Computed properties of Al3InGa6P10 (P1)

This crystal was derived from In2Ga3P5 (Imm2; itself made from GaP by substitution) by replacing 75% of the In by Al in an ordered pattern.

Method
Structure relaxed by HSE06 in our DFT code. Relaxed separately: r2SCAN (our DFT code).

Computing times, on virtual CPUs of a shared AMD EPYC server
Method | k-points | One run
HSE06 (our DFT code) | 3×3×3 | 2.7 min on 2 CPUs
r2SCAN (our DFT code) | 3×3×3 | 2.6 min on 1 CPU
r2SCAN+D3(BJ) (VASP) | 3×3×3 | not given
TASK (VASP) | 3×3×3 | not given
DD-r2SCANH (our DFT code) | 2×2×2 | 72 s on 2 CPUs
One run is the wall time to compute the 20-atom cell from scratch, at fixed geometry with those k-points, plus any analysis of its bands, orbitals and charges, which differs between methods. One run of DD-r2SCANH (our DFT code) leaves out the run for its permittivity.

The formation energy's elemental references include orthorhombic P.

Structure
The crystal is triclinic (P1). Its primitive cell in fractional coordinates:
a, b, c = 6.748, 6.738, 10.313 Å; α, β, γ = 96.28°, 70.88°, 109.43°
P 0.9246 0.3753 0.4007
P 0.4372 0.8702 0.3856
P 0.8053 0.8706 0.5998
P 0.3286 0.3954 0.6001
P 0.2229 0.8711 0.8136
P 0.725 0.3751 0.7995
P 0.6293 0.8737 0.998
P 0.1247 0.373 0.0021
P 0.0272 0.8741 0.2021
P 0.5262 0.3731 0.1984
Ga 0.5988 0 0.8029
Ga 0.0972 0.4998 0.8048
Ga 0.9976 0.9996 0.006
Ga 0.5006 0.4992 0.9996
Ga 0.8999 0.4996 0.2004
Ga 0.4038 0.9997 0.1935
Al 0.8011 0.0005 0.3974
Al 0.3012 0.4999 0.396
Al 0.6983 0.5005 0.6003
In 0.2005 0.9996 0.5995

Stability
At 0 K, the machine-learned potential MACE-MPA-0+D3(BJ) finds no imaginary vibration in a supercell of 80 atoms.

Properties
Property | Method and value
Band gap (eV) | HSE06 gives 2.28, r2SCAN gives 1.90
Formation energy (eV/atom) | HSE06 gives −0.557, r2SCAN gives −0.569
Volume per atom (Å³) | HSE06 gives 20.89, r2SCAN gives 20.83

In HSE06 the gap is indirect. The tight-binding model GFN1-xTB disagrees on the volume per atom, giving 22.39 Å³.